Relaxed structures: VB2

A uniaxial stress strained VB2 along [1-100]. Positive strain is tensile. The atoms and the rest of the lattice relaxed, so that the only stress is the imposed one.

VB2 (P6/mmm), -1.6% uniaxial strain along [1-100], relaxed in PBE (VASP):
{"group": "Cmmm", "cell": {"a": 3.003, "b": 5.107, "c": 3.04}, "sites": [["B", "4j", 0, 0.3327, 0.5], ["V", "2a", 0, 0, 0]]}

VB2 (P6/mmm), -1.6% uniaxial strain along [1-100], relaxed in PBEsol (CP2K):
{"group": "Cmmm", "cell": {"a": 2.992, "b": 5.087, "c": 3.008}, "sites": [["B", "4j", 0, 0.3327, 0.5], ["V", "2a", 0, 0, 0]]}

VB2 (P6/mmm), -0.8% uniaxial strain along [1-100], relaxed in PBE (VASP):
{"group": "Cmmm", "cell": {"a": 3.0, "b": 5.148, "c": 3.034}, "sites": [["B", "4j", 0, 0.333, 0.5], ["V", "2a", 0, 0, 0]]}

VB2 (P6/mmm), -0.8% uniaxial strain along [1-100], relaxed in PBEsol (CP2K):
{"group": "Cmmm", "cell": {"a": 2.988, "b": 5.129, "c": 3.002}, "sites": [["B", "4j", 0, 0.333, 0.5], ["V", "2a", 0, 0, 0]]}

VB2 (P6/mmm), +0.8% uniaxial strain along [1-100], relaxed in PBE (VASP):
{"group": "Cmmm", "cell": {"a": 2.993, "b": 5.231, "c": 3.024}, "sites": [["B", "4j", 0, 0.3336, 0.5], ["V", "2a", 0, 0, 0]]}

VB2 (P6/mmm), +0.8% uniaxial strain along [1-100], relaxed in PBEsol (CP2K):
{"group": "Cmmm", "cell": {"a": 2.982, "b": 5.211, "c": 2.991}, "sites": [["B", "4j", 0, 0.3336, 0.5], ["V", "2a", 0, 0, 0]]}

VB2 (P6/mmm), +1.6% uniaxial strain along [1-100], relaxed in PBE (VASP):
{"group": "Cmmm", "cell": {"a": 2.989, "b": 5.273, "c": 3.019}, "sites": [["B", "4j", 0, 0.3339, 0.5], ["V", "2a", 0, 0, 0]]}

VB2 (P6/mmm), +1.6% uniaxial strain along [1-100], relaxed in PBEsol (Quantum ESPRESSO):
{"group": "Cmmm", "cell": {"a": 2.975, "b": 5.246, "c": 2.977}, "sites": [["B", "4j", 0, 0.3339, 0.5], ["V", "2a", 0, 0, 0]]}

VB2 (P6/mmm), +1.6% uniaxial strain along [1-100], relaxed in r2SCAN (GPAW):
{"group": "Cmmm", "cell": {"a": 2.983, "b": 5.261, "c": 3.017}, "sites": [["B", "4j", 0, 0.3338, 0.5], ["V", "2a", 0, 0, 0]]}

VB2 (P6/mmm), +1.6% uniaxial strain along [1-100], other dimensions held, relaxed in PBE (VASP):
{"group": "Cmmm", "cell": {"a": 2.996, "b": 5.273, "c": 3.029}, "sites": [["B", "4j", 0, 0.3338, 0.5], ["V", "2a", 0, 0, 0]]}

VB2 (P6/mmm), +1.6% uniaxial strain along [1-100], other dimensions held, relaxed in PBEsol (CP2K):
{"group": "Cmmm", "cell": {"a": 2.985, "b": 5.253, "c": 2.996}, "sites": [["B", "4j", 0, 0.3338, 0.5], ["V", "2a", 0, 0, 0]]}
